Relaxed structures: Sc6FeSe2

Films of Sc6FeSe2 with (10-10) faces were cut to different thicknesses. Each has the bulk's composition, and bare surfaces. Indices refer to the conventional cell of the ordered crystal (P-62m). The in-plane lattice was held at the bulk's, and all atoms relaxed.

The (10-10) surface of Sc6FeSe2 (P-62m), 6.3 Å film, relaxed in r2SCAN:
9
Lattice="7.3918 0 0 0 3.7094 0 0 0 18.0638" pbc="T T F"
Sc 1.948 0 6.695
Se 7.367 1.855 7.069
Sc 4.577 1.855 7.356
Fe 4.06 0 9.032
Sc 6.689 0 9.032
Sc 2.121 1.855 9.032
Sc 4.577 1.855 10.708
Se 7.367 1.855 10.995
Sc 1.948 0 11.369

The (10-10) surface of Sc6FeSe2 (P-62m), 6.3 Å film, relaxed in PBEsol:
9
Lattice="7.3243 0 0 0 3.6411 0 0 0 18.0638" pbc="T T F"
Sc 1.944 0 6.7
Se 7.299 1.821 7.083
Sc 4.537 1.821 7.367
Fe 4.008 0 9.032
Sc 6.634 0 9.032
Sc 2.081 1.821 9.032
Sc 4.537 1.821 10.697
Se 7.299 1.821 10.981
Sc 1.944 0 11.364

The (10-10) surface of Sc6FeSe2 (P-62m), 12.7 Å film, relaxed in r2SCAN:
18
Lattice="7.3918 0 0 0 3.7094 0 0 0 24.4065" pbc="T T F"
Sc 2.07 0 6.655
Se 0.037 1.855 7.067
Sc 4.678 1.855 7.228
Fe 3.782 0 8.62
Sc 6.614 0 9.052
Sc 1.999 1.855 9.069
Sc 4.534 1.855 10.472
Se 7.368 1.855 11.153
Sc 2.182 0 11.616
Sc 5.877 0 12.791
Se 3.672 1.855 13.253
Sc 0.838 1.855 13.934
Sc 5.695 1.855 15.337
Sc 2.918 0 15.354
Fe 0.086 0 15.786
Sc 0.982 1.855 17.178
Se 3.733 1.855 17.34
Sc 5.766 0 17.751

The (10-10) surface of Sc6FeSe2 (P-62m), 12.7 Å film, relaxed in PBEsol:
18
Lattice="7.3243 0 0 0 3.6411 0 0 0 24.4065" pbc="T T F"
Sc 2.044 0 6.718
Se 0.029 1.821 7.106
Sc 4.635 1.821 7.285
Fe 3.76 0 8.693
Sc 6.575 0 9.083
Sc 1.964 1.821 9.105
Sc 4.501 1.821 10.492
Se 7.304 1.821 11.17
Sc 2.148 0 11.638
Sc 5.81 0 12.769
Se 3.642 1.821 13.236
Sc 0.839 1.821 13.915
Sc 2.913 0 15.324
Sc 5.626 1.821 15.301
Fe 0.098 0 15.714
Sc 0.973 1.821 17.122
Se 3.691 1.821 17.3
Sc 5.706 0 17.688

The (10-10) surface of Sc6FeSe2 (P-62m), 19.0 Å film, relaxed in r2SCAN (doubtful: the cells may differ in a second way, such as a distortion that only some of them made, so their differences needn't come from the stated change):
27
Lattice="7.3918 0 0 0 3.7094 0 0 0 30.7493" pbc="T T F"
Sc 2.117 0 6.649
Se 0.076 1.855 7.056
Sc 4.714 1.855 7.206
Fe 3.856 0 8.627
Sc 6.652 0 9.032
Sc 2.044 1.855 9.047
Sc 4.571 1.855 10.469
Se 0.006 1.855 11.126
Sc 2.194 0 11.59
Sc 5.885 0 12.845
Se 3.631 1.855 13.223
Sc 0.838 1.855 13.885
Sc 2.905 0 15.375
Fe 7.133 0 15.375
Sc 5.493 1.855 15.375
Sc 0.838 1.855 16.864
Se 3.631 1.855 17.527
Sc 5.885 0 17.905
Sc 2.194 0 19.16
Se 0.006 1.855 19.624
Sc 4.571 1.855 20.28
Sc 6.652 0 21.718
Sc 2.044 1.855 21.702
Fe 3.856 0 22.123
Sc 4.714 1.855 23.543
Se 0.076 1.855 23.694
Sc 2.117 0 24.1

The (10-10) surface of Sc6FeSe2 (P-62m), 19.0 Å film, relaxed in PBEsol:
27
Lattice="7.3243 0 0 0 3.6411 0 0 0 30.7493" pbc="T T F"
Sc 2.069 0 6.719
Se 0.049 1.821 7.104
Sc 4.653 1.821 7.28
Fe 3.799 0 8.705
Sc 6.596 0 9.075
Sc 1.993 1.821 9.096
Sc 4.525 1.821 10.506
Se 7.321 1.821 11.15
Sc 2.165 0 11.626
Sc 5.819 0 12.823
Se 3.625 1.821 13.238
Sc 0.84 1.821 13.853
Sc 2.88 0 15.375
Fe 7.259 0 15.375
Sc 5.495 1.821 15.375
Sc 0.84 1.821 16.897
Se 3.625 1.821 17.511
Sc 5.819 0 17.926
Sc 2.165 0 19.123
Se 7.321 1.821 19.6
Sc 4.525 1.821 20.244
Sc 6.596 0 21.675
Sc 1.993 1.821 21.654
Fe 3.799 0 22.044
Sc 4.653 1.821 23.469
Se 0.049 1.821 23.645
Sc 2.069 0 24.031
